Computed properties of TiAgIr2 (P4/mmm)

TiAgIr2 was built from TiAgAl2 (P4/mmm; itself made from TiAl3 by substitution) by replacing Al by Ir.

How was it computed?
Structure relaxed by PBEsol in the program VASP. Relaxed separately: the machine-learned potential PET-OMat-S.

Computing times, on virtual CPUs of a shared server
Method | k-points | One run
PBEsol (VASP) | 10×10×10 | 51 s on 1 CPU
PET-OMat-S | n/a | 2.2 s on 1 CPU
One run is the wall time to compute the 4-atom cell from scratch, at fixed geometry with those k-points, plus any analysis of its bands, orbitals and charges, which differs between methods.

The plasma energy is the unscreened one, from the bands' slopes on the Fermi surface, which was sampled on a fine grid of its own, and not on the k-mesh. It is not the plasmon's energy, which is shifted by transitions between bands. Among metals that have been measured, Drude fits to optical data mostly come within 10% of such values for simple and noble metals. They are up to about 40% lower for transition metals and their compounds, and lower still for strongly correlated ones. The mean over directions is a root mean square. Spin-orbit coupling can matter with Ir: in tests on metals with 5d elements, it lowered the plasma energy by 5% typically and 17% at most. The product ρλ of resistivity and mean free path follows from the Fermi surface alone, which was sampled on a fine grid of its own, and not on the k-mesh. It assumes one mean free path λ for all electrons, and gives neither ρ nor λ by itself. The smaller it is, the less resistivity a thin film's or wire's surfaces add. As a guide to real films it is rough: among metals that have been measured, fits to resistivity against thickness match it for some, and are larger for most, at times tenfold. The mean over directions is a harmonic one. Spin-orbit coupling can matter with Ir: in tests on W and Pt, it raised ρλ by 10 to 25%.

Where are the atoms?
Tetragonal, P4/mmm (No. 123), with a = 3.949 Å, c = 3.752 Å
Ir 2e (0, 1/2, 1/2)
Ti 1a (0, 0, 0)
Ag 1c (1/2, 1/2, 0)

What does the calculation predict?
Property | Method and value
Formation energy (eV/atom) | PBEsol gives −0.312, PET-OMat-S gives −0.291
Volume per atom (Å³) | PBEsol gives 14.63, PET-OMat-S gives 15.20
Drude plasma energy (mean over directions), in eV | PBEsol gives 4.30
Resistivity times mean free path, ρλ (mean over directions), in 10⁻¹⁶ Ω m² | PBEsol gives 10.0

It has no band gap in PBEsol, and the states at the Fermi level are mainly Ir d.

What is known of its stability?
At 0 K, PET-OMat-S finds a vibration that is very soft or unstable.